Relaxed structures: ZrInAl2

One point defect at a time was put into ZrInAl2: Al vacancy (site 1 of 2); Zr vacancy; In-on-Zr antisite. The perfect cell has 36 atoms. Its lattice was held, and the atoms relaxed.

A neutral Al vacancy (site 1 of 2) in ZrInAl2 (I-4m2), 36-atom cell, relaxed in r2SCAN (VASP):
{"group": "I-4m2", "cell": {"a": 12.101, "c": 9.328}, "sites": [["Al", "2d", 0, 0.5, 0.75], ["Al", "8g", 0.1648, 0.1648, 0], ["Al", "8h", 0.1663, 0.3337, 0.25], ["Al", "8i", 0, 0.1676, 0.7488], ["Al", "8i", 0, 0.3309, 0.5004], ["In", "2c", 0, 0.5, 0.25], ["In", "8h", 0.1663, 0.3337, 0.75], ["In", "8i", 0, 0.164, 0.2553], ["Zr", "2a", 0, 0, 0], ["Zr", "8g", 0.1685, 0.1685, 0.5], ["Zr", "8i", 0, 0.3333, 0.0005]]}

A neutral Al vacancy (site 1 of 2) in ZrInAl2 (I-4m2), 36-atom cell, relaxed in PBEsol (VASP):
{"group": "I-4m2", "cell": {"a": 12.046, "c": 9.266}, "sites": [["Al", "2a", 0, 0, 0], ["Al", "8g", 0.1663, 0.8337, 0.5], ["Al", "8h", 0.165, 0.335, 0.25], ["Al", "8i", 0, 0.1688, 0.7502], ["Al", "8i", 0, 0.3327, 0.9982], ["In", "2b", 0, 0, 0.5], ["In", "8g", 0.1663, 0.1663, 0], ["In", "8i", 0, 0.336, 0.5054], ["Zr", "2c", 0, 0.5, 0.25], ["Zr", "8h", 0.1681, 0.3319, 0.75], ["Zr", "8i", 0, 0.1668, 0.2505]]}

A neutral Zr vacancy in ZrInAl2 (I-4m2), 36-atom cell, relaxed in r2SCAN (VASP):
{"group": "I-4m2", "cell": {"a": 12.101, "c": 9.328}, "sites": [["Al", "2a", 0, 0, 0], ["Al", "2c", 0, 0.5, 0.25], ["Al", "8g", 0.1568, 0.1568, 0.5], ["Al", "8h", 0.1667, 0.3333, 0.75], ["Al", "8i", 0, 0.1714, 0.2486], ["Al", "8i", 0, 0.3332, 0.9986], ["In", "2d", 0, 0.5, 0.75], ["In", "8h", 0.1674, 0.3326, 0.25], ["In", "8i", 0, 0.1651, 0.7448], ["Zr", "8g", 0.1663, 0.1663, 0], ["Zr", "8i", 0, 0.334, 0.5]]}

A neutral Zr vacancy in ZrInAl2 (I-4m2), 36-atom cell, relaxed in PBEsol (VASP):
{"group": "I-4m2", "cell": {"a": 12.046, "c": 9.266}, "sites": [["Al", "2b", 0, 0, 0.5], ["Al", "2d", 0, 0.5, 0.75], ["Al", "8g", 0.1565, 0.1565, 0], ["Al", "8h", 0.1668, 0.3332, 0.25], ["Al", "8i", 0, 0.1712, 0.748], ["Al", "8i", 0, 0.3333, 0.4986], ["In", "2c", 0, 0.5, 0.25], ["In", "8h", 0.1674, 0.3326, 0.75], ["In", "8i", 0, 0.1654, 0.2455], ["Zr", "8g", 0.1665, 0.1665, 0.5], ["Zr", "8i", 0, 0.3341, 0]]}

A neutral In-on-Zr antisite in ZrInAl2 (I-4m2), 36-atom cell, relaxed in r2SCAN (VASP):
{"group": "I-4m2", "cell": {"a": 12.101, "c": 9.328}, "sites": [["Al", "2b", 0, 0, 0.5], ["Al", "2d", 0, 0.5, 0.75], ["Al", "8g", 0.1698, 0.1698, 0], ["Al", "8h", 0.1666, 0.3334, 0.25], ["Al", "8i", 0, 0.172, 0.748], ["Al", "8i", 0, 0.3347, 0.5009], ["In", "2a", 0, 0, 0], ["In", "2c", 0, 0.5, 0.25], ["In", "8h", 0.1671, 0.3329, 0.75], ["In", "8i", 0, 0.1703, 0.249], ["Zr", "8g", 0.1631, 0.1631, 0.5], ["Zr", "8i", 0, 0.3345, 0.9996]]}

A neutral In-on-Zr antisite in ZrInAl2 (I-4m2), 36-atom cell, relaxed in PBEsol (VASP):
{"group": "I-4m2", "cell": {"a": 12.046, "c": 9.266}, "sites": [["Al", "2b", 0, 0, 0.5], ["Al", "2d", 0, 0.5, 0.75], ["Al", "8g", 0.1697, 0.1697, 0], ["Al", "8h", 0.1666, 0.3334, 0.25], ["Al", "8i", 0, 0.172, 0.7474], ["Al", "8i", 0, 0.3346, 0.5006], ["In", "2a", 0, 0, 0], ["In", "2c", 0, 0.5, 0.25], ["In", "8h", 0.1671, 0.3329, 0.75], ["In", "8i", 0, 0.1704, 0.2493], ["Zr", "8g", 0.1632, 0.1632, 0.5], ["Zr", "8i", 0, 0.3346, 0.9996]]}
